Monoclinic SnP2 from first principles

SnP2 was built from SbP2 (Pc; itself made from AuTe2 by substitution) by replacing Sb by Sn.

How was it computed?
VASP relaxed the cell in PBE+D3(BJ), with PBE PAW potentials (P, Sn_d), a 450 eV cutoff, Gaussian smearing of 0.1 eV.

Computing times, on virtual CPUs of a shared server
Method | k-points | One run
PBE+D3(BJ) (VASP) | 9×10×5 | 2.6 min on 1 CPU
r2SCAN+D3(BJ) (VASP) | 9×10×5 | 4.3 min on 1 CPU
One run is the wall time to compute the 6-atom cell from scratch, at fixed geometry with those k-points, plus any analysis of its bands, orbitals and charges, which differs between methods.

The density of states is a broadened average over interpolated bands, and can be 20% or more from the value at the Fermi level itself. The orbitals' densities at the program's own Fermi level add up to more than the PBE+D3(BJ) density of states. Two such values in three are over 10% too low, and some by half. The formation energy's elemental references include orthorhombic P.

Where are the atoms?
The crystal is monoclinic (P21/m). Its primitive cell in JSON:
{"lattice_angstrom": [[1.923, 0.0, -4.1576], [0.0, 3.8746, 0.0], [5.3831, 0.0, 5.4042]], "species": ["P", "P", "P", "P", "Sn", "Sn"], "fractional": [[0.3223, 0.5, 0.8264], [0.6788, 0.0, 0.1797], [0.9286, 0.5, 0.5653], [0.0724, 0.0, 0.4408], [0.2932, 0.5, 0.1827], [0.7078, 0.0, 0.8234]]}

What is known of its stability?
At 0 K, local-orbital LDA in the program CP2K finds no imaginary vibration at the zone centre. In PBE+D3(BJ) it is unstable against its elements.

What does the calculation predict?
Formation energy (eV/atom): PBE+D3(BJ) gives 0.051
Volume per atom (Å³): PBE+D3(BJ) gives 21.16
Density of states at E_F (states/eV per atom): PBE+D3(BJ) gives 0.14

It has no band gap in PBE+D3(BJ), and the states at the Fermi level are mainly P p and Sn p.